Relaxed structures: InSbSeTe2

In a sheet of InSbSeTe2, every In atom was replaced by Ga, As or Bi. Each began in the structure of InSbSeTe2, and the atoms and the in-plane lattice relaxed within its symmetry.

A sheet of InSbSeTe2, relaxed in PBE+rVV10L (VASP):
5
Lattice="4.2037 0 0 -2.1019 3.6405 0 0 0 19.7849" pbc="T T F"
Te 2.102 1.214 6.475
In 0 2.427 7.999
Se 0 0 9.784
Sb 2.102 1.214 11.572
Te 0 2.427 13.319

A sheet of InSbSeTe2, relaxed in PBE+D3(BJ) (SIESTA):
5
Lattice="4.2072 0 0 -2.1036 3.6436 0 0 0 19.7849" pbc="T T F"
Te 2.104 1.215 6.453
In 0 2.429 7.986
Se 0 0 9.769
Sb 2.104 1.215 11.588
Te 0 2.429 13.352

A sheet of GaSbSeTe2, unstable to distortion according to a learned potential, relaxed in PBEsol (GPAW):
5
Lattice="4.0327 0 0 -2.0163 3.4924 0 0 0 19.6077" pbc="T T F"
Te 2.016 1.164 6.583
Ga 0 2.328 7.945
Se 0 0 9.601
Sb 2.016 1.164 11.393
Te 0 2.328 13.176

A sheet of AsSbSeTe2, relaxed in r2SCAN (VASP):
5
Lattice="4.0839 0 0 -2.042 3.5368 0 0 0 19.5616" pbc="T T F"
Te 2.042 1.179 6.39
As 0 2.358 7.943
Se 0 0 9.604
Sb 2.042 1.179 11.429
Te 0 2.358 13.22

A sheet of BiSbSeTe2, relaxed in PBE+rVV10L (VASP):
5
Lattice="4.2501 0 0 -2.125 3.6807 0 0 0 20.081" pbc="T T F"
Te 2.125 1.227 6.334
Bi 0 2.454 8.144
Se 0 0 10.031
Sb 2.125 1.227 11.811
Te 0 2.454 13.54

A sheet of BiSbSeTe2, relaxed in PBE+D3(BJ) (SIESTA):
5
Lattice="4.2573 0 0 -2.1286 3.6869 0 0 0 20.081" pbc="T T F"
Te 2.129 1.229 6.311
Bi 0 2.458 8.133
Se 0 0 10.027
Sb 2.129 1.229 11.823
Te 0 2.458 13.566

A sheet of GaSbSeTe2, held on the lattice of InSbSeTe2, relaxed in PBEsol (GPAW):
5
Lattice="4.1507 0 0 -2.0753 3.5946 0 0 0 19.7849" pbc="T T F"
Te 2.075 1.198 6.774
Ga 0 2.396 8.077
Se 0 0 9.712
Sb 2.075 1.198 11.43
Te 0 2.396 13.156

A sheet of GaSbSeTe2, held on the lattice of InSbSeTe2, relaxed in r2SCAN (VASP):
5
Lattice="4.2078 0 0 -2.1039 3.6441 0 0 0 19.7849" pbc="T T F"
Te 2.104 1.215 6.756
Ga 0 2.429 8.041
Se 0 0 9.719
Sb 2.104 1.215 11.456
Te 0 2.429 13.176
